Relaxed structures: Bi3Sb3Te4Se2

In Bi3Sb3Te4Se2, every Sb atom was replaced by As or Ta. Each began in the structure of Bi3Sb3Te4Se2, and the atoms and the lattice relaxed within its symmetry.

Bi3As3Te4Se2 (P3m1), held on the lattice of Bi3Sb3Te4Se2, relaxed in PBE+D3(BJ) (GPAW):
{"group": "P3m1", "cell": {"a": 4.289, "c": 23.091}, "sites": [["As", "1a", 0, 0, 0.7069], ["As", "1b", "1/3", "2/3", 0.8601], ["As", "1c", "2/3", "1/3", 0.5595], ["Bi", "1a", 0, 0, 0.4975], ["Bi", "1b", "1/3", "2/3", 0.112], ["Bi", "1c", "2/3", "1/3", 0.2964], ["Se", "1a", 0, 0, 0.9146], ["Se", "1b", "1/3", "2/3", 0.6519], ["Te", "1a", 0, 0, 0.2069], ["Te", "1b", "1/3", "2/3", 0.3758], ["Te", "1c", "2/3", "1/3", 0.0346], ["Te", "1c", "2/3", "1/3", 0.7839]]}
